Relaxed structures: Cs2PdSb2

In Cs2PdSb2, one Pd atom in 6 was replaced by Ag, Ir or Au. All runs used one cell of 30 atoms, in which the atoms and the lattice relaxed.

Cs2PdSb2 (C2/c), relaxed in r2SCAN+D3(BJ)-ATM:
{"group": "C2/c", "cell": {"a": 7.571, "b": 15.142, "c": 6.788, "beta": 90.05}, "sites": [["Cs", "4e", 0, 0.1995, 0.75], ["Cs", "4e", 0, 0.3978, 0.25], ["Pd", "4a", 0, 0, 0], ["Sb", "8f", 0.1841, 0.1003, 0.2502]]}

Ag substituting for Pd in Cs2PdSb2 (C2/c), 1 in 6, relaxed in r2SCAN:
{"group": "P-1", "cell": {"a": 10.298, "b": 10.934, "c": 10.947, "alpha": 89.02, "beta": 81.42, "gamma": 81.31}, "sites": [["Ag", "1a", 0, 0, 0], ["Cs", "2i", 0.0805, 0.4762, 0.6953], ["Cs", "2i", 0.083, 0.8792, 0.2928], ["Cs", "2i", 0.2457, 0.8404, 0.6653], ["Cs", "2i", 0.2597, 0.4462, 0.047], ["Cs", "2i", 0.4127, 0.8149, 0.0174], ["Cs", "2i", 0.4214, 0.2148, 0.6082], ["Pd", "1h", 0.5, 0.5, 0.5], ["Pd", "2i", 0.16, 0.1655, 0.1597], ["Pd", "2i", 0.3366, 0.3295, 0.3282], ["Sb", "2i", 0.0321, 0.7379, 0.97], ["Sb", "2i", 0.1278, 0.2138, 0.4019], ["Sb", "2i", 0.2106, 0.1266, 0.915], ["Sb", "2i", 0.2914, 0.5711, 0.3834], ["Sb", "2i", 0.3657, 0.0874, 0.2801], ["Sb", "2i", 0.4654, 0.54, 0.7432]]}

Ag substituting for Pd in Cs2PdSb2 (C2/c), 1 in 6, relaxed in PBEsol:
{"group": "P-1", "cell": {"a": 10.033, "b": 10.755, "c": 10.793, "alpha": 90.1, "beta": 98.73, "gamma": 98.78}, "sites": [["Ag", "1a", 0, 0, 0], ["Cs", "2i", 0.0802, 0.524, 0.3031], ["Cs", "2i", 0.082, 0.12, 0.7058], ["Cs", "2i", 0.2461, 0.1645, 0.3312], ["Cs", "2i", 0.2603, 0.5543, 0.9522], ["Cs", "2i", 0.4126, 0.1863, 0.9841], ["Cs", "2i", 0.422, 0.7869, 0.3927], ["Pd", "1h", 0.5, 0.5, 0.5], ["Pd", "2i", 0.1576, 0.8334, 0.8398], ["Pd", "2i", 0.3414, 0.6717, 0.6738], ["Sb", "2i", 0.0346, 0.265, 0.028], ["Sb", "2i", 0.1255, 0.782, 0.5958], ["Sb", "2i", 0.2157, 0.8771, 0.0861], ["Sb", "2i", 0.2855, 0.428, 0.613], ["Sb", "2i", 0.3685, 0.916, 0.723], ["Sb", "2i", 0.4621, 0.4641, 0.2535]]}

Ag substituting for Pd in Cs2PdSb2 (C2/c), 1 in 6, relaxed in r2SCAN+D3(BJ)-ATM:
{"group": "P-1", "cell": {"a": 10.174, "b": 10.849, "c": 10.868, "alpha": 89.3, "beta": 81.25, "gamma": 81.19}, "sites": [["Ag", "1a", 0, 0, 0], ["Cs", "2i", 0.0813, 0.475, 0.6956], ["Cs", "2i", 0.0828, 0.8788, 0.2923], ["Cs", "2i", 0.2468, 0.843, 0.662], ["Cs", "2i", 0.2597, 0.4466, 0.0473], ["Cs", "2i", 0.4128, 0.8135, 0.0177], ["Cs", "2i", 0.4212, 0.2143, 0.6091], ["Pd", "1h", 0.5, 0.5, 0.5], ["Pd", "2i", 0.1602, 0.1651, 0.1604], ["Pd", "2i", 0.3367, 0.3295, 0.3288], ["Sb", "2i", 0.0339, 0.7368, 0.9688], ["Sb", "2i", 0.126, 0.2137, 0.4043], ["Sb", "2i", 0.2122, 0.1269, 0.914], ["Sb", "2i", 0.29, 0.5731, 0.3829], ["Sb", "2i", 0.3674, 0.0855, 0.2813], ["Sb", "2i", 0.4633, 0.54, 0.7448]]}

Ir substituting for Pd in Cs2PdSb2 (C2/c), 1 in 6, spin-polarized, relaxed in r2SCAN:
{"group": "P-1", "cell": {"a": 10.206, "b": 10.922, "c": 10.948, "alpha": 89.3, "beta": 81.55, "gamma": 81.68}, "sites": [["Cs", "2i", 0.0823, 0.2893, 0.8802], ["Cs", "2i", 0.0851, 0.6834, 0.4809], ["Cs", "2i", 0.2462, 0.6567, 0.8489], ["Cs", "2i", 0.2493, 0.0483, 0.4436], ["Cs", "2i", 0.4104, 0.0206, 0.818], ["Cs", "2i", 0.419, 0.611, 0.2153], ["Ir", "1a", 0, 0, 0], ["Pd", "1h", 0.5, 0.5, 0.5], ["Pd", "2i", 0.1604, 0.1612, 0.1556], ["Pd", "2i", 0.3353, 0.3273, 0.3313], ["Sb", "2i", 0.0415, 0.9617, 0.7574], ["Sb", "2i", 0.128, 0.4034, 0.2122], ["Sb", "2i", 0.2035, 0.9166, 0.1187], ["Sb", "2i", 0.2947, 0.3772, 0.5738], ["Sb", "2i", 0.3706, 0.2823, 0.0886], ["Sb", "2i", 0.4609, 0.744, 0.5437]]}

Ir substituting for Pd in Cs2PdSb2 (C2/c), 1 in 6, spin-polarized, relaxed in PBEsol:
{"group": "P-1", "cell": {"a": 9.928, "b": 10.756, "c": 10.791, "alpha": 90.59, "beta": 98.57, "gamma": 98.4}, "sites": [["Cs", "2i", 0.0816, 0.7119, 0.1202], ["Cs", "2i", 0.0851, 0.3174, 0.5179], ["Cs", "2i", 0.2465, 0.3426, 0.1528], ["Cs", "2i", 0.249, 0.9522, 0.5566], ["Cs", "2i", 0.4108, 0.9815, 0.181], ["Cs", "2i", 0.4191, 0.3892, 0.7842], ["Ir", "1a", 0, 0, 0], ["Pd", "1h", 0.5, 0.5, 0.5], ["Pd", "2i", 0.1593, 0.8386, 0.8476], ["Pd", "2i", 0.3356, 0.6747, 0.6699], ["Sb", "2i", 0.0453, 0.0399, 0.2455], ["Sb", "2i", 0.124, 0.5943, 0.7863], ["Sb", "2i", 0.2079, 0.0864, 0.8828], ["Sb", "2i", 0.29, 0.6212, 0.4249], ["Sb", "2i", 0.3745, 0.719, 0.9154], ["Sb", "2i", 0.457, 0.2531, 0.4548]]}

Ir substituting for Pd in Cs2PdSb2 (C2/c), 1 in 6, spin-polarized, relaxed in r2SCAN+D3(BJ)-ATM:
{"group": "P-1", "cell": {"a": 10.094, "b": 10.833, "c": 10.863, "alpha": 89.61, "beta": 81.35, "gamma": 81.5}, "sites": [["Cs", "2i", 0.0819, 0.29, 0.8807], ["Cs", "2i", 0.0849, 0.6854, 0.4789], ["Cs", "2i", 0.247, 0.6553, 0.8488], ["Cs", "2i", 0.2489, 0.0481, 0.4442], ["Cs", "2i", 0.4114, 0.0222, 0.8156], ["Cs", "2i", 0.4191, 0.6114, 0.2145], ["Ir", "1a", 0, 0, 0], ["Pd", "1h", 0.5, 0.5, 0.5], ["Pd", "2i", 0.1603, 0.1614, 0.156], ["Pd", "2i", 0.3357, 0.327, 0.3317], ["Sb", "2i", 0.0427, 0.9622, 0.7554], ["Sb", "2i", 0.1267, 0.4054, 0.213], ["Sb", "2i", 0.2056, 0.915, 0.1183], ["Sb", "2i", 0.2926, 0.3777, 0.5759], ["Sb", "2i", 0.3723, 0.2823, 0.0871], ["Sb", "2i", 0.4598, 0.7462, 0.5424]]}

Au substituting for Pd in Cs2PdSb2 (C2/c), 1 in 6, spin-polarized, relaxed in r2SCAN:
{"group": "P-1", "cell": {"a": 10.282, "b": 10.938, "c": 10.948, "alpha": 88.38, "beta": 81.15, "gamma": 81.21}, "sites": [["Au", "1a", 0, 0, 0], ["Cs", "2i", 0.0831, 0.688, 0.4803], ["Cs", "2i", 0.0846, 0.2876, 0.8816], ["Cs", "2i", 0.2509, 0.6553, 0.8499], ["Cs", "2i", 0.252, 0.0488, 0.4499], ["Cs", "2i", 0.414, 0.0152, 0.8138], ["Cs", "2i", 0.419, 0.6144, 0.2174], ["Pd", "1h", 0.5, 0.5, 0.5], ["Pd", "2i", 0.168, 0.165, 0.1696], ["Pd", "2i", 0.3348, 0.3316, 0.3314], ["Sb", "2i", 0.0367, 0.9556, 0.7495], ["Sb", "2i", 0.1289, 0.4084, 0.2116], ["Sb", "2i", 0.2116, 0.9219, 0.1245], ["Sb", "2i", 0.2935, 0.3799, 0.5739], ["Sb", "2i", 0.3704, 0.2882, 0.0885], ["Sb", "2i", 0.4634, 0.7433, 0.543]]}

Au substituting for Pd in Cs2PdSb2 (C2/c), 1 in 6, spin-polarized, relaxed in PBEsol (doubtful):
{"group": "P-1", "cell": {"a": 10.032, "b": 10.752, "c": 10.783, "alpha": 89.98, "beta": 81.25, "gamma": 81.39}, "sites": [["Au", "1a", 0, 0, 0], ["Cs", "2i", 0.0824, 0.4823, 0.6855], ["Cs", "2i", 0.0833, 0.8808, 0.2904], ["Cs", "2i", 0.2507, 0.8439, 0.6552], ["Cs", "2i", 0.2545, 0.4507, 0.0501], ["Cs", "2i", 0.4154, 0.8115, 0.0155], ["Cs", "2i", 0.418, 0.2166, 0.6131], ["Pd", "1h", 0.5, 0.5, 0.5], ["Pd", "2i", 0.1675, 0.1686, 0.1631], ["Pd", "2i", 0.3384, 0.3303, 0.3292], ["Sb", "2i", 0.0383, 0.7461, 0.9574], ["Sb", "2i", 0.1266, 0.2146, 0.4086], ["Sb", "2i", 0.2156, 0.1192, 0.9184], ["Sb", "2i", 0.2895, 0.5756, 0.3823], ["Sb", "2i", 0.3749, 0.0845, 0.2825], ["Sb", "2i", 0.4577, 0.5427, 0.7467]]}

Au substituting for Pd in Cs2PdSb2 (C2/c), 1 in 6, spin-polarized, relaxed in r2SCAN+D3(BJ)-ATM:
{"group": "P-1", "cell": {"a": 10.163, "b": 10.856, "c": 10.857, "alpha": 88.78, "beta": 81.03, "gamma": 81.02}, "sites": [["Au", "1a", 0, 0, 0], ["Cs", "2i", 0.083, 0.4785, 0.6891], ["Cs", "2i", 0.0842, 0.8812, 0.2882], ["Cs", "2i", 0.2506, 0.8502, 0.6536], ["Cs", "2i", 0.2527, 0.4502, 0.0488], ["Cs", "2i", 0.4142, 0.8124, 0.0169], ["Cs", "2i", 0.419, 0.2165, 0.6143], ["Pd", "1h", 0.5, 0.5, 0.5], ["Pd", "2i", 0.1678, 0.1693, 0.1646], ["Pd", "2i", 0.3352, 0.3314, 0.3315], ["Sb", "2i", 0.0381, 0.7471, 0.9564], ["Sb", "2i", 0.1271, 0.212, 0.4098], ["Sb", "2i", 0.2129, 0.1242, 0.9195], ["Sb", "2i", 0.2918, 0.5759, 0.3801], ["Sb", "2i", 0.3719, 0.0865, 0.2876], ["Sb", "2i", 0.4616, 0.5424, 0.7453]]}
